Relaxed structures from a DFT study of Gd on Mg's site in MgO (Fm-3m)

They can include metastable forms and reference structures, such as a clean host or a free molecule. Learned potentials proposed many of the starting structures, and made any amorphous part.

A periodic cell (GdMg38O39, charge +1), relaxed in r2SCAN:
78
Lattice="-6.306 4.204 6.306 -6.306 -6.306 4.204 6.306 4.204 6.306" pbc="T T T"
O -2.096 -2.098 2.09
Mg -2.163 -0.001 2.157
O 0.001 -0.001 2.218
Mg -4.14 -4.146 4.197
O -4.194 -2.092 4.194
Mg -2.096 -2.095 4.203
Mg -4.208 -0.006 4.208
O -2.11 0.004 4.212
Mg 0.001 0.005 4.241
O -4.207 2.106 4.206
Mg -2.094 2.101 4.206
O 0.001 2.109 4.212
Mg 2.096 2.102 4.206
O -4.208 -4.213 6.294
O -6.305 -2.099 6.304
Mg -4.208 -2.1 6.292
O -2.11 -2.11 6.289
Mg -6.305 -0.044 6.309
O -4.194 -0.014 6.307
Mg -2.096 -0.011 6.298
O 0.001 0.001 6.296
O -6.304 1.978 6.303
Mg -4.141 2.041 6.303
O -2.087 2.089 6.306
Mg 0.001 2.106 6.297
O 2.089 2.089 6.306
Mg -2.057 4.202 6.301
Mg -6.305 -4.147 6.362
Mg -2.163 -2.105 8.344
Mg 0.001 0.058 8.345
O -8.393 -2.108 8.393
Mg -6.305 -2.099 8.409
O -4.217 -2.108 8.393
Mg -8.4 -0.01 8.405
O -6.306 -0.014 8.414
Mg -4.211 -0.009 8.405
O -2.097 -0.008 8.41
O -4.208 2.107 8.395
Mg -2.094 2.108 8.402
O 0.001 2.112 8.395
Mg 2.096 2.107 8.403
O -2.087 4.207 8.414
Mg 0.001 4.197 8.398
O 2.089 4.206 8.414
Mg -6.305 2.04 8.463
Mg -4.14 4.204 8.464
Mg 0.001 6.246 10.446
O -10.388 -2.104 10.506
O -6.305 -2.103 10.506
Mg -4.247 -2.104 10.505
O -2.223 -2.104 10.505
O -8.393 0.008 10.502
Mg -6.305 -0.007 10.511
O -4.217 0.008 10.501
Mg -2.163 0.059 10.504
O 0.001 0.12 10.505
O -6.305 2.098 10.511
Mg -4.208 2.109 10.509
O -2.11 2.114 10.5
Mg 0.001 2.143 10.499
O -4.194 4.208 10.519
Mg -2.096 4.2 10.514
O 0.001 4.197 10.504
O -2.096 6.312 10.512
Mg -8.4 -0.003 12.601
O -6.305 -0.012 12.596
Mg -4.21 -0.003 12.6
O -2.096 -0.01 12.6
Mg -6.305 2.093 12.566
O -4.194 2.094 12.595
Mg -2.096 2.103 12.599
Mg -4.208 4.193 12.604
O -2.11 4.19 12.613
Mg -2.163 6.246 12.609
O -6.305 2.099 14.588
Mg -4.141 2.098 14.65
O -4.208 4.195 14.717
Gd -6.305 2.1 16.81

A periodic cell (GdMg79O80, charge +1), relaxed in r2SCAN:
160
Lattice="-4.204 8.408 8.408 -8.408 8.408 -4.204 -4.204 -8.408 8.408" pbc="T T T"
O -4.204 4.204 -2.102
O -6.312 6.311 -2.107
Mg -8.409 6.241 -2.039
O -8.409 8.408 -1.99
Gd 0 0 -0.001
O -4.219 2.112 -0.002
Mg -2.165 2.166 -0.001
Mg -8.409 4.191 0.014
O -6.31 4.207 -0.001
Mg -4.218 4.216 -0.001
Mg -10.516 6.303 0.013
O -8.411 6.296 0.015
Mg -6.304 6.302 0.014
Mg -8.412 8.408 0.044
Mg -6.306 0 2.102
O -4.219 0 2.109
O -10.515 2.097 2.108
Mg -8.394 2.105 2.101
O -6.306 2.103 2.102
Mg -4.218 2.106 2.103
O -2.097 2.097 2.096
Mg -10.506 4.217 2.099
O -8.409 4.201 2.106
Mg -6.306 4.204 2.102
O -4.203 4.201 2.098
O -10.51 6.308 2.105
Mg -8.409 6.302 2.107
O -6.306 6.304 2.102
Mg -10.517 8.408 2.107
O -8.411 8.408 2.105
Mg -6.306 8.408 2.102
O -10.51 10.507 2.105
Mg -8.409 10.513 2.107
Mg -10.506 12.598 2.1
Mg -2.167 0 2.164
O -2.102 -4.204 4.204
Mg -6.301 -2.106 4.205
O -4.203 -2.099 4.2
O -10.398 0 4.205
Mg -8.364 0 4.208
O -6.303 0 4.207
Mg -4.218 0 4.216
O -2.115 0 4.217
O -8.393 2.112 4.207
Mg -6.301 2.105 4.205
O -4.204 2.099 4.2
Mg -2.108 2.105 4.218
Mg -10.447 2.166 4.204
O -10.5 4.219 4.205
Mg -8.394 4.216 4.205
O -6.302 4.207 4.205
Mg -4.203 4.191 4.19
O -2.102 4.204 4.204
Mg -10.508 6.312 4.204
O -8.404 6.309 4.205
Mg -6.307 6.302 4.19
O -4.201 6.296 4.189
O -10.512 8.408 4.201
Mg -8.42 8.408 4.19
O -6.313 8.408 4.189
Mg -10.508 10.503 4.204
O -8.404 10.507 4.205
O -10.499 12.596 4.205
Mg -4.203 6.242 6.243
Mg -6.368 8.408 6.242
Mg -6.309 -4.191 6.302
O -4.203 -4.189 6.295
Mg -8.395 -2.105 6.312
O -6.303 -2.1 6.306
Mg -4.204 -2.096 6.304
O -8.395 0 6.319
Mg -6.301 0 6.314
O -4.207 0 6.308
O -10.516 2.096 6.301
Mg -8.395 2.105 6.312
O -6.303 2.099 6.306
Mg -4.204 2.095 6.304
O -12.613 4.219 6.317
Mg -10.508 4.217 6.31
O -8.408 4.204 6.306
Mg -6.308 4.19 6.302
O -4.203 4.189 6.296
Mg -12.612 6.312 6.308
O -10.513 6.308 6.306
Mg -8.421 6.303 6.301
O -6.3 6.311 6.311
O -12.609 8.408 6.304
Mg -10.514 8.408 6.299
O -8.421 8.408 6.293
Mg -12.612 10.503 6.308
O -10.513 10.507 6.306
Mg -8.421 10.513 6.3
O -12.613 12.596 6.317
Mg -10.507 12.598 6.31
Mg -10.447 0 6.37
Mg -12.613 2.166 6.369
O -4.204 -6.194 8.408
O -6.317 -4.189 8.407
Mg -4.204 -4.159 8.408
O -8.412 -2.1 8.408
Mg -6.308 -2.096 8.408
O -4.204 -2.095 8.408
O -10.503 0 8.423
Mg -8.396 0 8.422
O -6.304 0 8.411
Mg -4.204 0 8.408
O -12.615 2.112 8.423
Mg -10.508 2.105 8.422
O -8.412 2.099 8.408
Mg -6.308 2.095 8.408
O -4.204 2.095 8.408
Mg -12.613 4.216 8.422
O -10.514 4.201 8.407
Mg -8.422 4.191 8.407
O -6.316 4.189 8.407
Mg -4.204 4.158 8.408
Mg -6.369 6.242 8.408
O -4.204 6.193 8.408
O -12.612 6.309 8.412
Mg -10.515 6.302 8.407
O -8.423 6.296 8.406
O -14.701 8.408 8.395
Mg -12.598 8.408 8.396
O -10.512 8.408 8.405
Mg -8.452 8.408 8.404
O -6.418 8.408 8.407
O -12.612 10.507 8.412
Mg -10.515 10.513 8.407
Mg -14.65 8.408 10.448
Mg -6.31 -4.191 10.512
Mg -8.407 -2.106 10.505
O -6.306 -2.1 10.507
O -8.405 0 10.508
Mg -6.298 0 10.505
O -10.51 2.103 10.51
Mg -8.407 2.105 10.505
O -6.306 2.1 10.507
O -12.613 4.207 10.514
Mg -10.51 4.204 10.51
O -8.407 4.207 10.506
Mg -6.31 4.19 10.513
O -14.719 6.311 10.516
Mg -12.598 6.302 10.509
O -10.51 6.304 10.51
Mg -8.422 6.302 10.512
O -6.301 6.311 10.504
O -12.597 8.408 10.503
Mg -6.3 -2.105 12.599
Mg -8.404 0 12.568
Mg -10.511 2.105 12.598
O -8.405 2.112 12.597
Mg -6.3 2.105 12.599
Mg -12.598 4.191 12.613
O -10.506 4.201 12.613
Mg -8.407 4.216 12.598
Mg -14.651 6.242 12.613
O -12.597 6.295 12.615
O -8.407 0 14.602
O -10.504 2.097 14.719
Mg -8.407 2.166 14.651

A periodic cell (GdMg38O39, charge +1), relaxed in HSE06:
78
Lattice="-6.306 4.204 6.306 -6.306 -6.306 4.204 6.306 4.204 6.306" pbc="T T T"
O -2.096 -2.096 2.091
Mg -2.163 0.001 2.158
O 0.001 0 2.212
Mg -4.14 -4.146 4.197
O -4.193 -2.091 4.194
Mg -2.096 -2.095 4.204
Mg -4.207 -0.006 4.209
O -2.111 0.003 4.212
Mg 0.001 0.007 4.234
O -4.208 2.107 4.207
Mg -2.095 2.101 4.206
O 0.001 2.113 4.209
Mg 2.097 2.101 4.206
O -4.208 -4.212 6.294
O -6.305 -2.095 6.304
Mg -4.207 -2.1 6.292
O -2.111 -2.109 6.289
Mg -6.305 -0.036 6.31
O -4.193 -0.015 6.307
Mg -2.096 -0.011 6.298
O 0.001 0.001 6.293
O -6.305 1.986 6.303
Mg -4.141 2.04 6.304
O -2.087 2.089 6.305
Mg 0.001 2.106 6.293
O 2.089 2.089 6.305
O 4.09 4.202 6.302
Mg -6.305 -4.146 6.36
Mg -2.163 -2.107 8.344
Mg 0.001 0.057 8.344
O -8.393 -2.107 8.392
Mg -6.305 -2.095 8.41
O -4.217 -2.108 8.393
Mg -8.401 -0.008 8.404
O -6.305 -0.012 8.416
Mg -4.209 -0.008 8.405
O -2.096 -0.01 8.41
O -4.208 2.108 8.398
Mg -2.095 2.106 8.402
O 0.001 2.11 8.39
Mg 2.097 2.106 8.402
O -2.087 4.206 8.415
Mg 0.001 4.194 8.397
O 2.089 4.206 8.415
Mg -6.305 2.042 8.463
Mg -4.141 4.205 8.463
Mg 0.001 6.244 10.447
O -10.394 -2.104 10.505
Mg -8.369 -2.104 10.506
O -6.305 -2.104 10.506
Mg -4.241 -2.104 10.506
O -8.393 0.009 10.502
Mg -6.305 -0.008 10.514
O -4.217 0.009 10.502
Mg -2.163 0.058 10.503
O 0.001 0.112 10.504
O -6.305 2.097 10.514
Mg -4.207 2.109 10.51
O -2.111 2.112 10.5
Mg 0.001 2.135 10.497
O -4.193 4.207 10.518
Mg -2.097 4.198 10.515
O 0.001 4.194 10.502
O -2.096 6.31 10.513
Mg -8.401 -0.003 12.601
O -6.305 -0.015 12.598
Mg -4.209 -0.003 12.602
O -2.096 -0.008 12.6
Mg -6.305 2.092 12.573
O -4.193 2.095 12.595
Mg -2.097 2.104 12.598
Mg -4.207 4.193 12.604
O -2.111 4.19 12.613
Mg -2.163 6.244 12.61
O -6.305 2.098 14.595
Mg -4.141 2.098 14.649
O -4.208 4.195 14.716
Gd -6.305 2.1 16.811

A periodic cell (GdMg38O39, net moment 1 μB), relaxed in HSE06:
78
Lattice="-6.306 4.204 6.306 -6.306 -6.306 4.204 6.306 4.204 6.306" pbc="T T T"
O -2.102 -2.103 2.092
Mg -2.135 -0.001 2.153
O 0.002 0.002 2.304
Mg -4.166 -4.149 4.196
O -4.187 -2.082 4.191
Mg -2.097 -2.096 4.195
Mg -4.206 -0.001 4.207
O -2.116 0.005 4.221
O -4.202 2.102 4.2
Mg -2.094 2.102 4.204
O 0.001 2.122 4.221
Mg 2.097 2.103 4.205
Mg 0.002 0.009 4.253
Mg -6.304 -4.185 6.323
O -4.202 -4.21 6.298
O -6.305 -2.094 6.314
Mg -4.206 -2.107 6.292
O -2.116 -2.112 6.278
Mg -6.305 -0.057 6.312
O -4.187 -0.025 6.308
Mg -2.097 -0.011 6.303
O 0.001 0.011 6.29
O -6.305 1.893 6.301
Mg -4.169 2.043 6.302
O -2.093 2.089 6.303
Mg 0.002 2.103 6.303
O 2.096 2.089 6.304
Gd -6.305 4.189 6.306
Mg -2.065 4.201 6.301
Mg -2.135 -2.107 8.345
O -8.398 -2.108 8.393
Mg -6.304 -2.107 8.406
O -4.21 -2.108 8.393
Mg -8.4 -0.009 8.406
O -6.305 -0.024 8.426
Mg -4.21 -0.009 8.406
O -2.102 -0.005 8.406
Mg 0.001 0.018 8.381
Mg -6.304 2.08 8.421
O -4.202 2.102 8.398
Mg -2.094 2.106 8.399
O 0.001 2.121 8.38
Mg 2.096 2.106 8.399
O -2.093 4.205 8.413
Mg 0.002 4.203 8.4
O 2.096 4.205 8.412
Mg -4.168 4.203 8.46
O -10.377 -2.104 10.504
O -6.304 -2.104 10.505
Mg -4.237 -2.105 10.505
O -2.232 -2.105 10.504
O -8.398 0.007 10.501
Mg -6.304 -0.005 10.503
O -4.21 0.007 10.501
Mg -2.136 0.055 10.502
O 0.003 0.205 10.503
O -6.305 2.086 10.513
Mg -4.207 2.108 10.501
O -2.116 2.123 10.497
Mg 0.002 2.156 10.493
O -4.187 4.209 10.527
Mg -2.097 4.205 10.513
O 0.001 4.192 10.491
O -2.101 6.308 10.506
Mg 0.002 6.282 10.484
Mg -6.305 2.088 12.549
Mg -8.399 -0.006 12.6
O -6.304 -0.026 12.585
Mg -4.209 -0.006 12.599
O -2.101 -0.006 12.604
O -4.188 2.091 12.583
Mg -2.097 2.097 12.598
Mg -4.207 4.193 12.609
O -2.117 4.178 12.614
Mg -2.134 6.247 12.608
O -6.304 2.095 14.499
Mg -4.167 2.096 14.651
O -4.203 4.198 14.712

A periodic cell (GdMg38O39, charge +1), relaxed in DD-RSH-CAM:
78
Lattice="-6.306 4.204 6.306 -6.306 -6.306 4.204 6.306 4.204 6.306" pbc="T T T"
O -2.096 -2.096 2.093
Mg -2.17 0.002 2.164
O 0.001 0.001 2.218
Mg -4.134 -4.14 4.196
O -4.191 -2.091 4.194
Mg -2.096 -2.094 4.206
Mg -4.208 -0.008 4.21
O -2.113 0.004 4.212
Mg 0.001 0.008 4.232
O -4.207 2.105 4.207
Mg -2.094 2.101 4.207
O 0.001 2.117 4.209
Mg 2.095 2.101 4.206
O -4.208 -4.21 6.294
O -6.305 -2.091 6.306
Mg -4.208 -2.098 6.291
O -2.113 -2.11 6.289
Mg -6.305 -0.034 6.311
O -4.191 -0.015 6.307
Mg -2.096 -0.012 6.296
O 0.001 0.003 6.29
O -6.305 1.979 6.304
Mg -4.134 2.034 6.305
O -2.086 2.087 6.305
Mg 0.001 2.107 6.29
O 2.088 2.087 6.305
O 4.084 4.202 6.302
Mg -6.305 -4.138 6.366
Mg -2.17 -2.108 8.338
Mg 0.001 0.062 8.335
O -8.392 -2.107 8.391
Mg -6.305 -2.093 8.411
O -4.218 -2.108 8.391
Mg -8.4 -0.008 8.405
O -6.305 -0.011 8.42
Mg -4.21 -0.009 8.405
O -2.096 -0.01 8.408
O -4.207 2.108 8.399
Mg -2.094 2.107 8.402
O 0.001 2.109 8.387
Mg 2.096 2.107 8.402
O -2.086 4.206 8.417
Mg 0.001 4.191 8.396
O 2.088 4.206 8.417
Mg -6.305 2.036 8.471
Mg -4.134 4.206 8.47
Mg 0.001 6.236 10.441
O -10.388 -2.104 10.505
Mg -8.371 -2.104 10.506
O -6.305 -2.104 10.506
Mg -4.239 -2.104 10.506
O -8.392 0.011 10.502
Mg -6.305 -0.01 10.516
O -4.218 0.011 10.502
Mg -2.17 0.064 10.502
O 0.001 0.119 10.503
O -6.305 2.095 10.518
Mg -4.208 2.11 10.512
O -2.113 2.112 10.5
Mg 0.001 2.132 10.496
O -4.191 4.208 10.518
Mg -2.096 4.195 10.516
O 0.001 4.19 10.5
O -2.097 6.308 10.513
Mg -8.4 -0.003 12.601
O -6.305 -0.018 12.598
Mg -4.21 -0.003 12.601
O -2.097 -0.006 12.6
Mg -6.305 2.091 12.576
O -4.191 2.095 12.595
Mg -2.096 2.107 12.597
Mg -4.208 4.192 12.601
O -2.113 4.19 12.613
Mg -2.17 6.238 12.611
O -6.305 2.097 14.589
Mg -4.134 2.097 14.643
O -4.207 4.195 14.714
Gd -6.305 2.1 16.811

A periodic cell (GdMg38O39, net moment 1 μB), relaxed in DD-RSH-CAM:
78
Lattice="-6.306 4.204 6.306 -6.306 -6.306 4.204 6.306 4.204 6.306" pbc="T T T"
O -2.101 -2.101 2.096
Mg -2.141 0.002 2.159
O 0.001 0.005 2.306
Mg -4.163 -4.144 4.194
O -4.183 -2.083 4.189
Mg -2.096 -2.095 4.2
Mg -4.207 -0.004 4.208
O -2.119 0.006 4.22
Mg 0.002 0.013 4.247
O -4.202 2.099 4.202
Mg -2.093 2.103 4.206
O 0.002 2.129 4.218
Mg 2.096 2.103 4.206
Mg -6.305 -4.177 6.323
O -4.202 -4.207 6.297
O -6.305 -2.087 6.315
Mg -4.207 -2.103 6.29
O -2.119 -2.114 6.278
Mg -6.305 -0.051 6.316
O -4.184 -0.025 6.309
Mg -2.096 -0.013 6.299
O 0.001 0.012 6.283
O -6.305 1.89 6.305
Mg -4.162 2.037 6.305
O -2.091 2.087 6.304
Mg 0.002 2.103 6.298
O 2.094 2.087 6.304
O 4.072 4.2 6.301
Mg -2.14 -2.109 8.34
O -8.398 -2.109 8.39
Mg -6.305 -2.102 8.406
O -4.211 -2.108 8.39
Mg -8.399 -0.01 8.407
O -6.304 -0.022 8.432
Mg -4.21 -0.01 8.407
O -2.101 -0.006 8.403
Mg 0.002 0.019 8.374
Mg -6.304 2.077 8.432
O -4.202 2.102 8.402
Mg -2.093 2.107 8.398
O 0.001 2.119 8.372
Mg 2.096 2.107 8.398
O -2.092 4.205 8.415
Mg 0.001 4.198 8.399
O 2.095 4.205 8.415
Mg -4.162 4.206 8.465
O -10.375 -2.105 10.505
Mg -8.377 -2.105 10.504
O -6.305 -2.105 10.504
Mg -4.232 -2.105 10.504
Gd 0.001 -2.097 10.502
O -8.398 0.01 10.501
Mg -6.305 -0.006 10.507
O -4.211 0.01 10.501
Mg -2.14 0.06 10.5
O 0.002 0.207 10.5
O -6.304 2.084 10.523
Mg -4.207 2.109 10.506
O -2.119 2.121 10.495
Mg 0.002 2.147 10.489
O -4.184 4.21 10.526
Mg -2.096 4.199 10.514
O 0.002 4.183 10.49
O -2.101 6.303 10.508
Mg 0.002 6.273 10.48
Mg -8.399 -0.007 12.599
O -6.305 -0.033 12.586
Mg -4.211 -0.007 12.599
O -2.101 -0.003 12.604
Mg -6.304 2.083 12.559
O -4.184 2.09 12.584
Mg -2.096 2.101 12.596
Mg -4.207 4.191 12.605
O -2.119 4.179 12.615
Mg -2.141 6.24 12.611
O -6.304 2.091 14.499
Mg -4.163 2.095 14.646
O -4.202 4.198 14.709
